Relaxed structures: KMnCl3

In KMnCl3, one Cl atom in 24 (2-fold site) was replaced by O, S or Br. All runs used one cell of 40 atoms, in which the atoms and the lattice relaxed.

KMnCl3 (I4/mcm), spin-polarized, relaxed in HSE06:
{"group": "I4/mcm", "cell": {"a": 7.005, "c": 10.247}, "sites": [["Cl", "4a", 0, 0, 0.25], ["Cl", "8h", 0.198, 0.302, 0], ["K", "4b", 0, 0.5, 0.25], ["Mn", "4c", 0, 0, 0]]}

KMnCl3 (I4/mcm), spin-polarized, relaxed in r2SCAN:
{"group": "I4/mcm", "cell": {"a": 6.941, "c": 10.188}, "sites": [["Cl", "4a", 0, 0, 0.25], ["Cl", "8h", 0.1982, 0.3018, 0], ["K", "4b", 0, 0.5, 0.25], ["Mn", "4c", 0, 0, 0]]}

KMnCl3 (I4/mcm), spin-polarized, relaxed in r2SCAN+rVV10:
{"group": "I4/mcm", "cell": {"a": 6.881, "c": 10.146}, "sites": [["Cl", "4a", 0, 0, 0.25], ["Cl", "8h", 0.1959, 0.3041, 0], ["K", "4b", 0, 0.5, 0.25], ["Mn", "4c", 0, 0, 0]]}

O substituting for Cl (2-fold site) in KMnCl3 (I4/mcm), 1 in 24, spin-polarized, relaxed in HSE06:
{"group": "I4", "cell": {"a": 9.934, "c": 19.966}, "sites": [["Cl", "2a", 0, 0, 0.1221], ["Cl", "2a", 0, 0, 0.372], ["Cl", "2a", 0, 0, 0.8592], ["Cl", "4b", 0, 0.5, 0.1241], ["Cl", "4b", 0, 0.5, 0.3749], ["Cl", "8c", 0.0396, 0.2441, 0.5096], ["Cl", "8c", 0.043, 0.2487, 0.9941], ["Cl", "8c", 0.0466, 0.7476, 0.2484], ["Cl", "8c", 0.0516, 0.7539, 0.7444], ["K", "8c", 0.2343, 0.2464, 0.3754], ["K", "8c", 0.2377, 0.2449, 0.1239], ["Mn", "2a", 0, 0, 0.2515], ["Mn", "2a", 0, 0, 0.5472], ["Mn", "2a", 0, 0, 0.7315], ["Mn", "2a", 0, 0, 0.991], ["Mn", "4b", 0, 0.5, 0.0007], ["Mn", "4b", 0, 0.5, 0.2486], ["O", "2a", 0, 0, 0.6457]]}

O substituting for Cl (2-fold site) in KMnCl3 (I4/mcm), 1 in 24, spin-polarized, relaxed in PBEsol:
{"group": "I4", "cell": {"a": 9.716, "c": 19.494}, "sites": [["Cl", "2a", 0, 0, 0.1224], ["Cl", "2a", 0, 0, 0.3731], ["Cl", "2a", 0, 0, 0.8598], ["Cl", "4b", 0, 0.5, 0.1241], ["Cl", "4b", 0, 0.5, 0.3747], ["Cl", "8c", 0.0316, 0.2438, 0.5089], ["Cl", "8c", 0.0349, 0.2489, 0.9943], ["Cl", "8c", 0.0432, 0.7479, 0.2484], ["Cl", "8c", 0.0473, 0.7531, 0.7446], ["K", "8c", 0.2359, 0.247, 0.376], ["K", "8c", 0.2397, 0.2453, 0.123], ["Mn", "2a", 0, 0, 0.252], ["Mn", "2a", 0, 0, 0.5475], ["Mn", "2a", 0, 0, 0.7323], ["Mn", "2a", 0, 0, 0.9921], ["Mn", "4b", 0, 0.5, 0.0006], ["Mn", "4b", 0, 0.5, 0.2486], ["O", "2a", 0, 0, 0.6437]]}

O substituting for Cl (2-fold site) in KMnCl3 (I4/mcm), 1 in 24, spin-polarized, relaxed in r2SCAN:
{"group": "I4", "cell": {"a": 9.853, "c": 19.812}, "sites": [["Cl", "2a", 0, 0, 0.1223], ["Cl", "2a", 0, 0, 0.3736], ["Cl", "2a", 0, 0, 0.8603], ["Cl", "4b", 0, 0.5, 0.1243], ["Cl", "4b", 0, 0.5, 0.3747], ["Cl", "8c", 0.0369, 0.2444, 0.5089], ["Cl", "8c", 0.04, 0.2489, 0.9945], ["Cl", "8c", 0.0457, 0.7479, 0.2487], ["Cl", "8c", 0.0501, 0.7537, 0.7443], ["K", "8c", 0.2357, 0.2473, 0.3758], ["K", "8c", 0.239, 0.2447, 0.1234], ["Mn", "2a", 0, 0, 0.2523], ["Mn", "2a", 0, 0, 0.546], ["Mn", "2a", 0, 0, 0.7311], ["Mn", "2a", 0, 0, 0.9916], ["Mn", "4b", 0, 0.5, 0.0006], ["Mn", "4b", 0, 0.5, 0.2486], ["O", "2a", 0, 0, 0.644]]}

O substituting for Cl (2-fold site) in KMnCl3 (I4/mcm), 1 in 24, spin-polarized, relaxed in r2SCAN+rVV10:
{"group": "I4", "cell": {"a": 9.765, "c": 19.727}, "sites": [["Cl", "2a", 0, 0, 0.1224], ["Cl", "2a", 0, 0, 0.3747], ["Cl", "2a", 0, 0, 0.8604], ["Cl", "4b", 0, 0.5, 0.1243], ["Cl", "4b", 0, 0.5, 0.3746], ["Cl", "8c", 0.0398, 0.2445, 0.5083], ["Cl", "8c", 0.0434, 0.249, 0.9946], ["Cl", "8c", 0.0484, 0.7483, 0.2489], ["Cl", "8c", 0.0523, 0.7536, 0.7445], ["K", "8c", 0.2359, 0.2479, 0.3757], ["K", "8c", 0.2396, 0.2448, 0.1233], ["Mn", "2a", 0, 0, 0.2529], ["Mn", "2a", 0, 0, 0.5453], ["Mn", "2a", 0, 0, 0.7312], ["Mn", "2a", 0, 0, 0.9919], ["Mn", "4b", 0, 0.5, 0.0004], ["Mn", "4b", 0, 0.5, 0.2487], ["O", "2a", 0, 0, 0.6436]]}

S substituting for Cl (2-fold site) in KMnCl3 (I4/mcm), 1 in 24, spin-polarized, relaxed in HSE06:
{"group": "I4", "cell": {"a": 9.885, "c": 20.431}, "sites": [["Cl", "2a", 0, 0, 0.1244], ["Cl", "2a", 0, 0, 0.3743], ["Cl", "2a", 0, 0, 0.8684], ["Cl", "4b", 0, 0.5, 0.1249], ["Cl", "4b", 0, 0.5, 0.375], ["Cl", "8c", 0.0509, 0.2489, 0.5003], ["Cl", "8c", 0.051, 0.7521, 0.7526], ["Cl", "8c", 0.0513, 0.7494, 0.2495], ["Cl", "8c", 0.052, 0.2492, 0.9986], ["K", "8c", 0.2412, 0.755, 0.6258], ["K", "8c", 0.2486, 0.2506, 0.8747], ["Mn", "2a", 0, 0, 0.0003], ["Mn", "2a", 0, 0, 0.2483], ["Mn", "2a", 0, 0, 0.4984], ["Mn", "2a", 0, 0, 0.7448], ["Mn", "4b", 0, 0.5, 0.2497], ["Mn", "4b", 0, 0.5, 0.4998], ["S", "2a", 0, 0, 0.6362]]}

S substituting for Cl (2-fold site) in KMnCl3 (I4/mcm), 1 in 24, spin-polarized, relaxed in PBEsol:
{"group": "I4", "cell": {"a": 9.679, "c": 19.847}, "sites": [["Cl", "2a", 0, 0, 0.1254], ["Cl", "2a", 0, 0, 0.3754], ["Cl", "2a", 0, 0, 0.8643], ["Cl", "4b", 0, 0.5, 0.1246], ["Cl", "4b", 0, 0.5, 0.3745], ["Cl", "8c", 0.0437, 0.2495, 0.5002], ["Cl", "8c", 0.0454, 0.2481, 0.9973], ["Cl", "8c", 0.0463, 0.749, 0.2489], ["Cl", "8c", 0.0486, 0.7518, 0.751], ["K", "8c", 0.2462, 0.2463, 0.3751], ["K", "8c", 0.2471, 0.7498, 0.6245], ["Mn", "2a", 0, 0, 0.0015], ["Mn", "2a", 0, 0, 0.2531], ["Mn", "2a", 0, 0, 0.5179], ["Mn", "2a", 0, 0, 0.7432], ["Mn", "4b", 0, 0.5, 0.2496], ["Mn", "4b", 0, 0.5, 0.4998], ["S", "2a", 0, 0, 0.6345]]}

S substituting for Cl (2-fold site) in KMnCl3 (I4/mcm), 1 in 24, spin-polarized, relaxed in r2SCAN:
{"group": "I4", "cell": {"a": 9.816, "c": 20.187}, "sites": [["Cl", "2a", 0, 0, 0.1254], ["Cl", "2a", 0, 0, 0.3764], ["Cl", "2a", 0, 0, 0.8647], ["Cl", "4b", 0, 0.5, 0.1248], ["Cl", "4b", 0, 0.5, 0.3746], ["Cl", "8c", 0.0486, 0.2502, 0.5002], ["Cl", "8c", 0.0493, 0.7492, 0.2496], ["Cl", "8c", 0.0499, 0.2482, 0.9977], ["Cl", "8c", 0.0511, 0.7522, 0.7512], ["K", "8c", 0.2459, 0.7515, 0.625], ["K", "8c", 0.2475, 0.2477, 0.3749], ["Mn", "2a", 0, 0, 0.0014], ["Mn", "2a", 0, 0, 0.2523], ["Mn", "2a", 0, 0, 0.511], ["Mn", "2a", 0, 0, 0.7428], ["Mn", "4b", 0, 0.5, 0.2496], ["Mn", "4b", 0, 0.5, 0.4997], ["S", "2a", 0, 0, 0.6342]]}

S substituting for Cl (2-fold site) in KMnCl3 (I4/mcm), 1 in 24, spin-polarized, relaxed in r2SCAN+rVV10:
{"group": "I4", "cell": {"a": 9.729, "c": 20.098}, "sites": [["Cl", "2a", 0, 0, 0.1251], ["Cl", "2a", 0, 0, 0.3766], ["Cl", "2a", 0, 0, 0.8656], ["Cl", "4b", 0, 0.5, 0.1248], ["Cl", "4b", 0, 0.5, 0.3745], ["Cl", "8c", 0.0514, 0.2502, 0.5001], ["Cl", "8c", 0.0517, 0.7494, 0.2495], ["Cl", "8c", 0.0526, 0.2485, 0.9978], ["Cl", "8c", 0.0534, 0.7522, 0.7515], ["K", "8c", 0.2461, 0.7508, 0.625], ["K", "8c", 0.2473, 0.7523, 0.375], ["Mn", "2a", 0, 0, 0.0004], ["Mn", "2a", 0, 0, 0.252], ["Mn", "2a", 0, 0, 0.5104], ["Mn", "2a", 0, 0, 0.743], ["Mn", "4b", 0, 0.5, 0.2496], ["Mn", "4b", 0, 0.5, 0.4997], ["S", "2a", 0, 0, 0.6341]]}

Br substituting for Cl (2-fold site) in KMnCl3 (I4/mcm), 1 in 24, spin-polarized, relaxed in HSE06:
{"group": "I4", "cell": {"a": 9.891, "c": 20.686}, "sites": [["Br", "2a", 0, 0, 0.625], ["Cl", "2a", 0, 0, 0.125], ["Cl", "2a", 0, 0, 0.373], ["Cl", "2a", 0, 0, 0.877], ["Cl", "4b", 0, 0.5, 0.125], ["Cl", "4b", 0, 0.5, 0.375], ["Cl", "8c", 0.0532, 0.25, 0.0007], ["Cl", "8c", 0.0532, 0.75, 0.2493], ["Cl", "8c", 0.0537, 0.7495, 0.7522], ["Cl", "8c", 0.0537, 0.2505, 0.4977], ["K", "8c", 0.2474, 0.2526, 0.875], ["K", "8c", 0.2492, 0.2492, 0.125], ["Mn", "2a", 0, 0, 0.0013], ["Mn", "2a", 0, 0, 0.2489], ["Mn", "2a", 0, 0, 0.495], ["Mn", "2a", 0, 0, 0.7551], ["Mn", "4b", 0, 0.5, 0.2503], ["Mn", "4b", 0, 0.5, 0.4997]]}

Br substituting for Cl (2-fold site) in KMnCl3 (I4/mcm), 1 in 24, spin-polarized, relaxed in PBEsol:
{"group": "I4", "cell": {"a": 9.665, "c": 20.225}, "sites": [["Br", "2a", 0, 0, 0.625], ["Cl", "2a", 0, 0, 0.125], ["Cl", "2a", 0, 0, 0.3729], ["Cl", "2a", 0, 0, 0.8771], ["Cl", "4b", 0, 0.5, 0.125], ["Cl", "4b", 0, 0.5, 0.375], ["Cl", "8c", 0.0501, 0.25, 0.0007], ["Cl", "8c", 0.0501, 0.75, 0.2493], ["Cl", "8c", 0.0507, 0.7496, 0.7522], ["Cl", "8c", 0.0507, 0.2504, 0.4979], ["K", "8c", 0.2474, 0.7474, 0.375], ["K", "8c", 0.2489, 0.7511, 0.125], ["Mn", "2a", 0, 0, 0.0012], ["Mn", "2a", 0, 0, 0.2487], ["Mn", "2a", 0, 0, 0.4948], ["Mn", "2a", 0, 0, 0.7552], ["Mn", "4b", 0, 0.5, 0.2502], ["Mn", "4b", 0, 0.5, 0.4996]]}

Br substituting for Cl (2-fold site) in KMnCl3 (I4/mcm), 1 in 24, spin-polarized, relaxed in r2SCAN:
{"group": "I422", "cell": {"a": 9.802, "c": 20.568}, "sites": [["Br", "2b", 0, 0, 0.5], ["Cl", "2a", 0, 0, 0], ["Cl", "4c", 0, 0.5, 0], ["Cl", "4d", 0, 0.5, 0.25], ["Cl", "4e", 0, 0, 0.248], ["Cl", "16k", 0.0529, 0.25, 0.8757], ["Cl", "16k", 0.0536, 0.2505, 0.3728], ["K", "8g", 0.2488, 0.2488, 0], ["K", "8j", 0.2474, 0.2526, 0.75], ["Mn", "4e", 0, 0, 0.1239], ["Mn", "4e", 0, 0, 0.37], ["Mn", "8f", 0, 0.5, 0.1253]]}

Br substituting for Cl (2-fold site) in KMnCl3 (I4/mcm), 1 in 24, spin-polarized, relaxed in r2SCAN+rVV10:
{"group": "I4", "cell": {"a": 9.716, "c": 20.483}, "sites": [["Br", "2a", 0, 0, 0.625], ["Cl", "2a", 0, 0, 0.1249], ["Cl", "2a", 0, 0, 0.373], ["Cl", "2a", 0, 0, 0.8769], ["Cl", "4b", 0, 0.5, 0.125], ["Cl", "4b", 0, 0.5, 0.375], ["Cl", "8c", 0.0553, 0.25, 0.0006], ["Cl", "8c", 0.0553, 0.75, 0.2493], ["Cl", "8c", 0.056, 0.7495, 0.7521], ["Cl", "8c", 0.056, 0.2505, 0.4979], ["K", "8c", 0.2473, 0.2526, 0.875], ["K", "8c", 0.2487, 0.2487, 0.125], ["Mn", "2a", 0, 0, 0.0013], ["Mn", "2a", 0, 0, 0.2491], ["Mn", "2a", 0, 0, 0.4952], ["Mn", "2a", 0, 0, 0.755], ["Mn", "4b", 0, 0.5, 0.2502], ["Mn", "4b", 0, 0.5, 0.4997]]}
